Relaxed structures: La4Mg3Ga

A uniaxial stress strained La4Mg3Ga along [1-100]. Positive strain is tensile. Indices refer to the conventional cell of the ordered crystal (R-3m). On the cubic axes of the simpler crystal in which Mg and Ga aren't told apart, [1-100] is of the type <211>. The atoms and the rest of the lattice relaxed, so that the only stress is the imposed one.

La4Mg3Ga (R-3m), relaxed in HSEsol:
{"group": "R-3m", "cell": {"a": 5.476, "c": 26.924}, "sites": [["Ga", "3b", 0, 0, 0.5], ["La", "6c", 0, 0, 0.1299], ["La", "6c", 0, 0, 0.3803], ["Mg", "3a", 0, 0, 0], ["Mg", "6c", 0, 0, 0.2553]]}

La4Mg3Ga (R-3m), -1.5% uniaxial strain along [1-100], relaxed in r2SCAN:
{"group": "C2/m", "cell": {"a": 9.444, "b": 5.569, "c": 9.571, "beta": 108.44}, "sites": [["Ga", "2d", 0, 0.5, 0.5], ["La", "4i", 0.119, 0.5, 0.8582], ["La", "4i", 0.1307, 0, 0.3902], ["Mg", "2a", 0, 0, 0], ["Mg", "4i", 0.2454, 0.5, 0.2322]]}

La4Mg3Ga (R-3m), -1.5% uniaxial strain along [1-100], relaxed in PBEsol:
{"group": "C2/m", "cell": {"a": 9.278, "b": 5.474, "c": 9.386, "beta": 108.44}, "sites": [["Ga", "2d", 0, 0.5, 0.5], ["La", "4i", 0.1201, 0.5, 0.8611], ["La", "4i", 0.1296, 0, 0.3872], ["Mg", "2a", 0, 0, 0], ["Mg", "4i", 0.2464, 0.5, 0.2362]]}

La4Mg3Ga (R-3m), -1.5% uniaxial strain along [1-100], relaxed in HSEsol:
{"group": "C2/m", "cell": {"a": 9.342, "b": 5.506, "c": 9.482, "beta": 108.54}, "sites": [["Ga", "2d", 0, 0.5, 0.5], ["La", "4i", 0.1194, 0.5, 0.859], ["La", "4i", 0.1304, 0, 0.3899], ["Mg", "2a", 0, 0, 0], ["Mg", "4i", 0.2458, 0.5, 0.2342]]}

La4Mg3Ga (R-3m), +1.5% uniaxial strain along [1-100], relaxed in r2SCAN:
{"group": "C2/m", "cell": {"a": 9.732, "b": 5.501, "c": 9.657, "beta": 110.37}, "sites": [["Ga", "2d", 0, 0.5, 0.5], ["La", "4i", 0.1198, 0.5, 0.858], ["La", "4i", 0.1293, 0, 0.3902], ["Mg", "2a", 0, 0, 0], ["Mg", "4i", 0.2425, 0.5, 0.232]]}

La4Mg3Ga (R-3m), +1.5% uniaxial strain along [1-100], relaxed in PBEsol:
{"group": "C2/m", "cell": {"a": 9.561, "b": 5.404, "c": 9.477, "beta": 110.43}, "sites": [["Ga", "2d", 0, 0.5, 0.5], ["La", "4i", 0.1207, 0.5, 0.861], ["La", "4i", 0.1284, 0, 0.3872], ["Mg", "2a", 0, 0, 0], ["Mg", "4i", 0.2442, 0.5, 0.236]]}

La4Mg3Ga (R-3m), +1.5% uniaxial strain along [1-100], relaxed in HSEsol:
{"group": "C2/m", "cell": {"a": 9.627, "b": 5.446, "c": 9.55, "beta": 110.25}, "sites": [["Ga", "2d", 0, 0.5, 0.5], ["La", "4i", 0.1201, 0.5, 0.8591], ["La", "4i", 0.1292, 0, 0.3895], ["Mg", "2a", 0, 0, 0], ["Mg", "4i", 0.2435, 0.5, 0.2341]]}

La4Mg3Ga (R-3m), +3% uniaxial strain along [1-100], relaxed in r2SCAN:
{"group": "C2/m", "cell": {"a": 9.876, "b": 5.468, "c": 9.701, "beta": 111.29}, "sites": [["Ga", "2d", 0, 0.5, 0.5], ["La", "4i", 0.1204, 0.5, 0.8577], ["La", "4i", 0.1283, 0, 0.3903], ["Mg", "2a", 0, 0, 0], ["Mg", "4i", 0.2407, 0.5, 0.2317]]}

La4Mg3Ga (R-3m), +3% uniaxial strain along [1-100], relaxed in PBEsol:
{"group": "C2/m", "cell": {"a": 9.703, "b": 5.369, "c": 9.526, "beta": 111.41}, "sites": [["Ga", "2d", 0, 0.5, 0.5], ["La", "4i", 0.1211, 0.5, 0.8607], ["La", "4i", 0.1277, 0, 0.3874], ["Mg", "2a", 0, 0, 0], ["Mg", "4i", 0.2428, 0.5, 0.2358]]}

La4Mg3Ga (R-3m), +3% uniaxial strain along [1-100], relaxed in r2SCAN+SOC:
{"group": "C2/m", "cell": {"a": 9.875, "b": 5.468, "c": 9.702, "beta": 111.29}, "sites": [["Ga", "2d", 0, 0.5, 0.5], ["La", "4i", 0.1203, 0.5, 0.8576], ["La", "4i", 0.1284, 0, 0.3905], ["Mg", "2a", 0, 0, 0], ["Mg", "4i", 0.2407, 0.5, 0.2316]]}

La4Mg3Ga (R-3m), +3% uniaxial strain along [1-100], relaxed in HSEsol:
{"group": "C2/m", "cell": {"a": 9.769, "b": 5.415, "c": 9.588, "beta": 111.08}, "sites": [["Ga", "2d", 0, 0.5, 0.5], ["La", "4i", 0.1206, 0.5, 0.859], ["La", "4i", 0.1284, 0, 0.3894], ["Mg", "2a", 0, 0, 0], ["Mg", "4i", 0.2422, 0.5, 0.2339]]}

La4Mg3Ga (R-3m), +3% uniaxial strain along [1-100], relaxed in HSE06:
{"group": "C2/m", "cell": {"a": 9.876, "b": 5.476, "c": 9.688, "beta": 111.03}, "sites": [["Ga", "2d", 0, 0.5, 0.5], ["La", "4i", 0.1207, 0.5, 0.8593], ["La", "4i", 0.1281, 0, 0.389], ["Mg", "2a", 0, 0, 0], ["Mg", "4i", 0.242, 0.5, 0.2336]]}

La4Mg3Ga (R-3m), +3% uniaxial strain along [1-100], other dimensions held, relaxed in r2SCAN:
{"group": "C2/m", "cell": {"a": 9.876, "b": 5.536, "c": 9.644, "beta": 109.96}, "sites": [["Ga", "2d", 0, 0.5, 0.5], ["La", "4i", 0.1197, 0.5, 0.8574], ["La", "4i", 0.1288, 0, 0.3905], ["Mg", "2a", 0, 0, 0], ["Mg", "4i", 0.2416, 0.5, 0.2315]]}

La4Mg3Ga (R-3m), +3% uniaxial strain along [1-100], other dimensions held, relaxed in PBEsol:
{"group": "C2/m", "cell": {"a": 9.702, "b": 5.438, "c": 9.462, "beta": 109.99}, "sites": [["Ga", "2d", 0, 0.5, 0.5], ["La", "4i", 0.1206, 0.5, 0.8604], ["La", "4i", 0.128, 0, 0.3875], ["Mg", "2a", 0, 0, 0], ["Mg", "4i", 0.2432, 0.5, 0.2355]]}

La4Mg3Ga (R-3m), +3% uniaxial strain along [1-100], other dimensions held, relaxed in HSEsol:
{"group": "C2/m", "cell": {"a": 9.769, "b": 5.476, "c": 9.548, "beta": 109.94}, "sites": [["Ga", "2d", 0, 0.5, 0.5], ["La", "4i", 0.12, 0.5, 0.8587], ["La", "4i", 0.1288, 0, 0.3896], ["Mg", "2a", 0, 0, 0], ["Mg", "4i", 0.2426, 0.5, 0.2335]]}
